Relaxed structures: Zn4SSe3

In Zn4SSe3, every Zn atom was replaced by Ge, Cd or Sn. Each began in the structure of Zn4SSe3, and the atoms and the lattice relaxed within its symmetry.

Cd4SSe3 (Pmm2), unstable to distortion according to a learned potential, relaxed in rev-vdW-DF2 (VASP):
{"group": "Pmm2", "cell": {"a": 3.875, "b": 3.928, "c": 12.819}, "sites": [["Cd", "1a", 0, 0, 0.6629], ["Cd", "1b", 0, 0.5, 0.336], ["Cd", "1c", 0.5, 0, 0.1516], ["Cd", "1d", 0.5, 0.5, 0.8423], ["S", "1b", 0, 0.5, 0.1315], ["Se", "1a", 0, 0, 0.8802], ["Se", "1c", 0.5, 0, 0.3695], ["Se", "1d", 0.5, 0.5, 0.626]]}

Sn4SSe3 (Pmm2), unstable to distortion according to a learned potential, relaxed in rev-vdW-DF2 (VASP):
{"group": "Pmm2", "cell": {"a": 4.226, "b": 4.235, "c": 11.685}, "sites": [["S", "1b", 0, 0.5, 0.1462], ["Se", "1a", 0, 0, 0.8593], ["Se", "1c", 0.5, 0, 0.3574], ["Se", "1d", 0.5, 0.5, 0.6432], ["Sn", "1a", 0, 0, 0.6235], ["Sn", "1b", 0, 0.5, 0.3686], ["Sn", "1c", 0.5, 0, 0.1241], ["Sn", "1d", 0.5, 0.5, 0.8777]]}

Sn4SSe3 (Pmm2), held on the lattice of Zn4SSe3, relaxed in rev-vdW-DF2 (VASP):
{"group": "Pmm2", "cell": {"a": 3.616, "b": 3.633, "c": 12.657}, "sites": [["S", "1b", 0, 0.5, 0.1672], ["Se", "1a", 0, 0, 0.9326], ["Se", "1c", 0.5, 0, 0.3256], ["Se", "1d", 0.5, 0.5, 0.5673], ["Sn", "1a", 0, 0, 0.6751], ["Sn", "1b", 0, 0.5, 0.3988], ["Sn", "1c", 0.5, 0, 0.1045], ["Sn", "1d", 0.5, 0.5, 0.8288]]}
